Hf2Te3Se (Cm)

Hf2Te3Se was modelled from HfSe2 (P-3m1) by replacing 75% of the Se by Te in an ordered pattern.

Method
We optimised the atoms and lattice with plane-wave r2SCAN+D3(BJ) in our DFT code, keeping the symmetry. We then ran the hybrid HSEsol (our DFT code) and MS2 (VASP) on the result. For comparison we relaxed it with rVV10 (our DFT code).

Computing times, on virtual CPUs of a shared AMD EPYC server
Method | k-points | One run
r2SCAN+D3(BJ) (our DFT code) | 11×11×11 | 4.8 min on 2 CPUs
r2SCAN+D3(BJ) (VASP) | 11×11×11 | not given
rVV10 (our DFT code) | 11×11×11 | 4.2 min on 2 CPUs
MS2 (VASP) | 11×11×11 | not given
MS1 (VASP) | 11×11×11 | not given
HSE06+D3(BJ) (our DFT code) | 10×10×10 | 2.7 min on 16 CPUs
HSEsol (our DFT code) | 10×10×10 | 2.8 min on 16 CPUs
One run is the wall time to compute the 6-atom cell from scratch, at fixed geometry with those k-points, plus any analysis of its bands, orbitals and charges, which differs between methods.

HSEsol tends to make a metal's bands too wide and its moments too large, so a GGA is often nearer to measurement. HSEsol is HSE06's screened hybrid on PBEsol in place of PBE. The density of states is a broadened average over interpolated bands, and can be 20% or more from the value at the Fermi level itself.

Structure
Monoclinic, Cm (No. 8), with a = 14.992 Å, b = 3.918 Å, c = 6.786 Å, β = 116.9°
Te 2a (0.1299, 0, 0.466), 2a (0.6282, 0, 0.958), 2a (0.8647, 0, 0.533)
Se 2a (0.3865, 0, 0.052)
Hf 2a (0.9957, 0, 0.001), 2a (0.4950, 0, 0.489)

Stability
Its r2SCAN+D3(BJ) energy of mixing from HfSe2 and HfTe2 in the P-3m1 structure is +7 meV/atom.

Properties
Property | r2SCAN+D3(BJ) | HSEsol | rVV10 | MS2
Formation energy (eV/atom) | −1.120 | n/a | −0.882 | n/a
Volume per atom (Å³) | 29.62 | n/a | 30.19 | n/a
Density of states within 0.4 eV of E_F (states/eV per atom) | 0.16 | 0.11 | 0.24 | 0.21

It has no band gap in r2SCAN+D3(BJ), and the states at the Fermi level are mainly Hf d and Te p. It has none in HSEsol either.